Crystal record: Fe3Co2Pd (P4/mmm)

This crystal was modelled from Fe3Co2Ni (P4/mmm; itself made from CoFe by substitution) by replacing Ni by Pd.

We optimised the atoms and lattice with plane-wave PBEsol in Quantum ESPRESSO, keeping the symmetry. For comparison we relaxed it with the machine-learned potential PET-OMat-S.

Computing times, on virtual CPUs of a shared server
Method | k-points | One run
PBEsol (Quantum ESPRESSO) | 13×13×5 | 3.8 min on 8 CPUs
PET-OMat-S | n/a | under 1 s on 1 CPU
One run is the wall time to compute the 6-atom cell from scratch, at fixed geometry with those k-points, plus any analysis of its bands, orbitals and charges, which differs between methods.

The density of states is a broadened average over interpolated bands, and can be 20% or more from the value at the Fermi level itself. The spins were started parallel, and another order may lie lower.

The crystal is tetragonal (P4/mmm). Its primitive cell in extended XYZ format, in Å:
6
Lattice="-2.7202 0 0 0 -2.7202 0 0 0 9.5169" pbc="T T T"
Fe 0 0 6.582
Fe 0 0 0
Fe 0 0 2.935
Co -1.36 -1.36 8.086
Co -1.36 -1.36 1.431
Pd -1.36 -1.36 4.758

Property | PBEsol | PET-OMat-S
Formation energy (eV/atom) | −0.021 | −0.030
Spin moment per atom (μB) | 2.02 | n/a
Volume per atom (Å³) | 11.74 | 12.28
Bulk modulus (GPa) | n/a | 173
Density of states at E_F (states/eV per atom) | 0.65 | n/a

It has no band gap in PBEsol, and the states at the Fermi level are mainly Fe d and Co d.

At 0 K, PET-OMat-S finds no imaginary vibration in a supercell of 24 atoms.